Relaxed structures: KHBr2

A uniaxial stress strained KHBr2 along [1-100]. Positive strain is tensile. Indices refer to the conventional cell of the ordered crystal (R-3m). The atoms and the rest of the lattice relaxed, so that the only stress is the imposed one.

KHBr2 (R-3m), relaxed in TPSSh (VASP):
{"group": "R-3m", "cell": {"a": 5.241, "c": 19.452}, "sites": [["Br", "6c", 0, 0, 0.4122], ["H", "3b", 0, 0, 0.5], ["K", "3a", 0, 0, 0]]}

KHBr2 (R-3m), relaxed in vdW-DF-cx (SIESTA):
{"group": "R-3m", "cell": {"a": 5.018, "c": 19.571}, "sites": [["Br", "6c", 0, 0, 0.4125], ["H", "3b", 0, 0, 0.5], ["K", "3a", 0, 0, 0]]}

KHBr2 (R-3m), -1.2% uniaxial strain along [1-100], relaxed in HSE06 (our DFT code):
{"group": "C2/m", "cell": {"a": 8.879, "b": 5.221, "c": 7.104, "beta": 115.1}, "sites": [["Br", "4i", 0.084, 0.5, 0.7634], ["H", "2d", 0, 0.5, 0.5], ["K", "2a", 0, 0, 0]]}

KHBr2 (R-3m), -1.2% uniaxial strain along [1-100], relaxed in PBEsol (our DFT code):
{"group": "C2/m", "cell": {"a": 8.774, "b": 5.159, "c": 6.967, "beta": 114.87}, "sites": [["Br", "4i", 0.0872, 0.5, 0.7692], ["H", "2d", 0, 0.5, 0.5], ["K", "2a", 0, 0, 0]]}

KHBr2 (R-3m), -1.2% uniaxial strain along [1-100], relaxed in r2SCAN (our DFT code):
{"group": "C2/m", "cell": {"a": 8.761, "b": 5.152, "c": 7.086, "beta": 114.74}, "sites": [["Br", "4i", 0.0842, 0.5, 0.7637], ["H", "2d", 0, 0.5, 0.5], ["K", "2a", 0, 0, 0]]}

KHBr2 (R-3m), -1.2% uniaxial strain along [1-100], relaxed in TPSSh (VASP):
{"group": "C2/m", "cell": {"a": 8.976, "b": 5.303, "c": 7.177, "beta": 115.33}, "sites": [["Br", "4i", 0.083, 0.5, 0.7634], ["H", "2d", 0, 0.5, 0.5], ["K", "2a", 0, 0, 0]]}

KHBr2 (R-3m), -2.4% uniaxial strain along [1-100], relaxed in PBEsol (our DFT code):
{"group": "C2/m", "cell": {"a": 8.668, "b": 5.207, "c": 7.006, "beta": 115.59}, "sites": [["Br", "4i", 0.0801, 0.5, 0.7687], ["H", "2d", 0, 0.5, 0.5], ["K", "2a", 0, 0, 0]]}

KHBr2 (R-3m), -2.4% uniaxial strain along [1-100], relaxed in TPSSh (VASP):
{"group": "C2/m", "cell": {"a": 8.866, "b": 5.313, "c": 7.184, "beta": 115.2}, "sites": [["Br", "4i", 0.08, 0.5, 0.7623], ["H", "2d", 0, 0.5, 0.5], ["K", "2a", 0, 0, 0]]}

KHBr2 (R-3m), -3.6% uniaxial strain along [1-100], relaxed in PBEsol (our DFT code):
{"group": "C2/m", "cell": {"a": 8.562, "b": 5.248, "c": 7.026, "beta": 115.92}, "sites": [["Br", "4i", 0.0743, 0.5, 0.7677], ["H", "2d", 0, 0.5, 0.5], ["K", "2a", 0, 0, 0]]}

KHBr2 (R-3m), -3.6% uniaxial strain along [1-100], relaxed in TPSSh (VASP):
{"group": "C2/m", "cell": {"a": 8.751, "b": 5.348, "c": 7.198, "beta": 115.22}, "sites": [["Br", "4i", 0.0758, 0.5, 0.7614], ["H", "2d", 0, 0.5, 0.5], ["K", "2a", 0, 0, 0]]}

KHBr2 (R-3m), -3.6% uniaxial strain along [1-100], other dimensions held, relaxed in HSE06 (our DFT code):
{"group": "C2/m", "cell": {"a": 8.663, "b": 5.188, "c": 7.039, "beta": 114.22}, "sites": [["Br", "4i", 0.0823, 0.5, 0.7633], ["H", "2d", 0, 0.5, 0.5], ["K", "2a", 0, 0, 0]]}

KHBr2 (R-3m), -3.6% uniaxial strain along [1-100], other dimensions held, relaxed in PBEsol (our DFT code):
{"group": "C2/m", "cell": {"a": 8.561, "b": 5.127, "c": 6.918, "beta": 114.36}, "sites": [["Br", "4i", 0.0839, 0.5, 0.7692], ["H", "2d", 0, 0.5, 0.5], ["K", "2a", 0, 0, 0]]}

KHBr2 (R-3m), -3.6% uniaxial strain along [1-100], other dimensions held, relaxed in r2SCAN (our DFT code):
{"group": "C2/m", "cell": {"a": 8.548, "b": 5.12, "c": 7.022, "beta": 113.94}, "sites": [["Br", "4i", 0.0819, 0.5, 0.7637], ["H", "2d", 0, 0.5, 0.5], ["K", "2a", 0, 0, 0]]}

KHBr2 (R-3m), -3.6% uniaxial strain along [1-100], other dimensions held, relaxed in TPSSh (VASP):
{"group": "C2/m", "cell": {"a": 8.758, "b": 5.245, "c": 7.106, "beta": 114.25}, "sites": [["Br", "4i", 0.0823, 0.5, 0.763], ["H", "2d", 0, 0.5, 0.5], ["K", "2a", 0, 0, 0]]}

KHBr2 (R-3m), -3.6% uniaxial strain along [1-100], other dimensions held, relaxed in vdW-DF-cx (SIESTA):
{"group": "C2/m", "cell": {"a": 8.377, "b": 5.017, "c": 7.097, "beta": 113.17}, "sites": [["Br", "4i", 0.0794, 0.5, 0.7616], ["H", "2d", 0, 0.5, 0.5], ["K", "2a", 0, 0, 0]]}
